Crystal record: Sn7Se6Te (C2/m)

Sn7Se6Te was built from Ge7Se6Te (C2/m; itself made from GeSe by substitution) by replacing Ge by Sn.

PBEsol: plane-wave DFT (VASP), gave the structure
PET-OMat-S: machine-learned potential, relaxed for itself

Computing times, on virtual CPUs of a shared AMD EPYC server
Method | k-points | One run
PBEsol (VASP) | 9×9×4 | 4.2 min on 16 CPUs
r2SCAN (VASP) | 9×9×4 | 16 min on 2 CPUs
PET-OMat-S | n/a | under 1 s on 1 CPU
One run is the wall time to compute the 14-atom cell from scratch, at fixed geometry with those k-points, plus any analysis of its bands, orbitals and charges, which differs between methods.

Monoclinic, C2/m (No. 12), with a = 18.499 Å, b = 4.245 Å, c = 10.371 Å, β = 112.0°
Sn 4i (0.2845, 0, 0.3536), 4i (0.8535, 0, 0.0750), 2c (0, 0, 1/2), 4i (0.5754, 0, 0.2287)
Se 4i (0.1457, 0, 0.4382), 4i (0.7100, 0, 0.1412), 4i (0.4278, 0, 0.2866)
Te 2a (0, 0, 0)

Formation energy (eV/atom): PBEsol gives −0.419, PET-OMat-S gives −0.415
Volume per atom (Å³): PBEsol gives 26.98, PET-OMat-S gives 28.47
Bulk modulus (GPa): PET-OMat-S gives 43
Shear modulus (GPa): PET-OMat-S gives 21
Debye temperature from elasticity (K): PET-OMat-S gives 206
Highest TO phonon at Γ (cm⁻¹): PET-OMat-S gives 141

It has no band gap in PBEsol.

The polar vibrations of monochalcogenides of Ge, Sn or Pb are sensitive to the pseudopotential, the basis and, with a narrow gap or none, the k-mesh. Under one functional, two programs can differ on them by tens of cm⁻¹, and even on whether the cell is stable, so a difference between methods needn't come from the functional. At 0 K, local-orbital LDA in the program CP2K finds a vibration that is very soft or unstable.